Relaxed structures: Ta2W2Se5Te3

One point defect at a time was put into Ta2W2Se5Te3: Te-on-W antisite (next to 6 Se); H interstitial. The perfect cell has 36 atoms. Its lattice was held, and the atoms relaxed.

A neutral Te-on-W antisite (next to 6 Se) in Ta2W2Se5Te3 (P3m1), 36-atom cell, relaxed in PBE+D3(BJ) (VASP):
36
Lattice="-5.1114 2.951 0 5.1114 2.951 0 0 0 -26.3016" pbc="T T T"
Te 0.001 0.003 -24.954
Te -1.703 2.955 -24.954
Te 1.705 2.955 -24.954
W -1.702 0.988 -23.071
W 1.705 0.987 -23.071
W 0.001 3.938 -23.07
Se -5.11 2.951 -21.45
Se 1.709 2.957 -21.45
Se -1.706 2.957 -21.45
Te -1.653 1.023 -18.374
Te 1.654 1.026 -18.365
Te 0.002 3.888 -18.362
Ta -1.846 3.04 -16.398
Ta 1.858 3.053 -16.392
Ta 0 5.753 -16.394
Te -1.658 1.022 -14.398
Te 1.659 1.023 -14.433
Te -0.008 3.888 -14.433
Se -4.865 2.906 -11.424
Se 1.462 2.913 -11.424
Se -1.707 3.112 -11.374
W 1.761 1.036 -9.692
Te 3.408 3.545 -9.659
W -0.056 3.984 -9.692
Se -1.704 3.118 -8.009
Se -4.852 2.901 -7.946
Se 1.447 2.903 -7.944
Se -3.404 3.932 -5.077
Se -0.005 3.932 -5.077
Se 3.407 3.931 -5.091
Ta -1.705 2.944 -3.395
Ta 1.705 2.948 -3.399
Ta -0.003 5.899 -3.398
Se -3.408 3.931 -1.711
Se -0.001 3.93 -1.711
Se 3.407 3.929 -1.709

A neutral H interstitial in Ta2W2Se5Te3 (P3m1), 36-atom cell, relaxed in PBE+D3(BJ) (VASP):
{"group": "P31m", "cell": {"a": 5.902, "c": 26.302}, "sites": [["H", "1a", 0, 0, 0.6239], ["Se", "3c", 0, 0.333, 0.8149], ["Se", "3c", 0, 0.3331, 0.4309], ["Se", "3c", 0, 0.3333, 0.3061], ["Se", "3c", 0, 0.6667, 0.0638], ["Se", "3c", 0, 0.6667, 0.192], ["Ta", "3c", 0, 0.3245, 0.6239], ["Ta", "3c", 0, 0.3333, 0.1279], ["Te", "3c", 0, 0.3333, 0.948], ["Te", "3c", 0, 0.6623, 0.6988], ["Te", "3c", 0, 0.6627, 0.5487], ["W", "3c", 0, 0.6667, 0.3686], ["W", "3c", 0, 0.6668, 0.8763]]}
